YSc4GaN6 (Pmmm)

YSc4GaN6 was built from YSc4AlN6 (Pmmm; itself made from ScN by substitution) by replacing Al by Ga.

Method
HSE06: hybrid DFT (our DFT code), gave the structure
r2SCAN: meta-GGA DFT (our DFT code), relaxed for itself
PET-OMAD-S+D3(BJ): machine-learned potential, relaxed for itself
LAK: meta-GGA DFT (VASP), at the HSE06 geometry

Computing times, on virtual CPUs of a shared AMD EPYC server
Method | k-points | One run
HSE06 (our DFT code) | 8×6×3 | 85 s on 2 CPUs
r2SCAN (our DFT code) | 8×6×3 | 37 s on 1 CPU
LAK (VASP) | 8×6×3 | not given
HISS (our DFT code) | 5×3×2 | 45 s on 1 CPU
PET-OMAD-S+D3(BJ) | n/a | under 1 s on 1 CPU
One run is the wall time to compute the 12-atom cell from scratch, at fixed geometry with those k-points, plus any analysis of its bands, orbitals and charges, which differs between methods.

Structure
The crystal is orthorhombic, Pmmm (No. 47), with a = 3.189 Å, b = 4.563 Å, c = 9.549 Å. Its sites are N 1e (0, 1/2, 0), 2s (1/2, 0, 0.180), 2r (0, 1/2, 0.342), 1d (1/2, 0, 1/2); Ga 1h (1/2, 1/2, 1/2); Sc 2t (1/2, 1/2, 0.177), 2q (0, 0, 0.342); Y 1a (0, 0, 0). Y has 6 N at 2.28 to 2.35 Å; Sc has 6 N at 2.20 to 2.32 Å; Ga has 6 N at 2.19 to 2.28 Å.

Properties
Band gap (eV): HSE06 gives 1.28, r2SCAN gives 0.66, LAK gives 0.87
Formation energy (eV/atom): HSE06 gives −1.637, r2SCAN gives −1.742, PET-OMAD-S+D3(BJ) gives −1.801
Volume per atom (Å³): HSE06 gives 11.58, r2SCAN gives 11.66, PET-OMAD-S+D3(BJ) gives 11.17
Bulk modulus (GPa): PET-OMAD-S+D3(BJ) gives 202
Harmonic-mean hole mass (m_e): r2SCAN gives 0.37, LAK gives 0.39
Shear modulus (GPa): PET-OMAD-S+D3(BJ) gives 143

In HSE06 the gap is nearly direct. The hybrid HISS in our DFT code disagrees on the band gap, giving 1.86 eV. Local-orbital LDA in the program CP2K disagrees on the band gap, giving 0.08 eV.

Stability
At 0 K, PBEsol in our DFT code finds it unstable, with imaginary vibration at the zone centre (down to 84i cm⁻¹).